Relaxed structures: FePd3

In FePd3, one Fe atom in 8 was replaced by As, Ag or Bi. All runs used one cell of 32 atoms, in which the atoms and the lattice relaxed.

As substituting for Fe in FePd3 (Pm-3m), 1 in 8, spin-polarized, relaxed in r2SCAN:
{"group": "Pm-3m", "cell": {"a": 7.737}, "sites": [["As", "1a", 0, 0, 0], ["Fe", "1b", 0.5, 0.5, 0.5], ["Fe", "3c", 0, 0.5, 0.5], ["Fe", "3d", 0, 0, 0.5], ["Pd", "12i", 0, 0.2523, 0.2523], ["Pd", "12j", 0.2506, 0.2506, 0.5]]}

As substituting for Fe in FePd3 (Pm-3m), 1 in 8, spin-polarized, relaxed in PBEsol:
{"group": "Pm-3m", "cell": {"a": 7.669}, "sites": [["As", "1a", 0, 0, 0], ["Fe", "1b", 0.5, 0.5, 0.5], ["Fe", "3c", 0, 0.5, 0.5], ["Fe", "3d", 0, 0, 0.5], ["Pd", "12i", 0, 0.2524, 0.2524], ["Pd", "12j", 0.2506, 0.2506, 0.5]]}

As substituting for Fe in FePd3 (Pm-3m), 1 in 8, spin-polarized, relaxed in HSE06:
{"group": "Pm-3m", "cell": {"a": 7.75}, "sites": [["As", "1a", 0, 0, 0], ["Fe", "1b", 0.5, 0.5, 0.5], ["Fe", "3c", 0, 0.5, 0.5], ["Fe", "3d", 0, 0, 0.5], ["Pd", "12i", 0, 0.2512, 0.2512], ["Pd", "12j", 0.2502, 0.2502, 0.5]]}

Ag substituting for Fe in FePd3 (Pm-3m), 1 in 8, spin-polarized, relaxed in r2SCAN:
{"group": "Pm-3m", "cell": {"a": 7.743}, "sites": [["Ag", "1a", 0, 0, 0], ["Fe", "1b", 0.5, 0.5, 0.5], ["Fe", "3c", 0, 0.5, 0.5], ["Fe", "3d", 0, 0, 0.5], ["Pd", "12i", 0, 0.2551, 0.2551], ["Pd", "12j", 0.2513, 0.2513, 0.5]]}

Ag substituting for Fe in FePd3 (Pm-3m), 1 in 8, spin-polarized, relaxed in PBEsol:
{"group": "Pm-3m", "cell": {"a": 7.674}, "sites": [["Ag", "1a", 0, 0, 0], ["Fe", "1b", 0.5, 0.5, 0.5], ["Fe", "3c", 0, 0.5, 0.5], ["Fe", "3d", 0, 0, 0.5], ["Pd", "12i", 0, 0.2548, 0.2548], ["Pd", "12j", 0.2512, 0.2512, 0.5]]}

Ag substituting for Fe in FePd3 (Pm-3m), 1 in 8, spin-polarized, relaxed in HSE06:
{"group": "Pm-3m", "cell": {"a": 7.764}, "sites": [["Ag", "1a", 0, 0, 0], ["Fe", "1b", 0.5, 0.5, 0.5], ["Fe", "3c", 0, 0.5, 0.5], ["Fe", "3d", 0, 0, 0.5], ["Pd", "12i", 0, 0.2558, 0.2558], ["Pd", "12j", 0.2516, 0.2516, 0.5]]}

Bi substituting for Fe in FePd3 (Pm-3m), 1 in 8, spin-polarized, relaxed in r2SCAN:
{"group": "Pm-3m", "cell": {"a": 7.785}, "sites": [["Bi", "1a", 0, 0, 0], ["Fe", "1b", 0.5, 0.5, 0.5], ["Fe", "3c", 0, 0.5, 0.5], ["Fe", "3d", 0, 0, 0.5], ["Pd", "12i", 0, 0.2578, 0.2578], ["Pd", "12j", 0.2521, 0.2521, 0.5]]}

Bi substituting for Fe in FePd3 (Pm-3m), 1 in 8, spin-polarized, relaxed in PBEsol:
{"group": "Pm-3m", "cell": {"a": 7.716}, "sites": [["Bi", "1a", 0, 0, 0], ["Fe", "1b", 0.5, 0.5, 0.5], ["Fe", "3c", 0, 0.5, 0.5], ["Fe", "3d", 0, 0, 0.5], ["Pd", "12i", 0, 0.2578, 0.2578], ["Pd", "12j", 0.252, 0.252, 0.5]]}

Bi substituting for Fe in FePd3 (Pm-3m), 1 in 8, spin-polarized, relaxed in HSE06:
{"group": "Pm-3m", "cell": {"a": 7.798}, "sites": [["Bi", "1a", 0, 0, 0], ["Fe", "1b", 0.5, 0.5, 0.5], ["Fe", "3c", 0, 0.5, 0.5], ["Fe", "3d", 0, 0, 0.5], ["Pd", "12i", 0, 0.2566, 0.2566], ["Pd", "12j", 0.2518, 0.2518, 0.5]]}
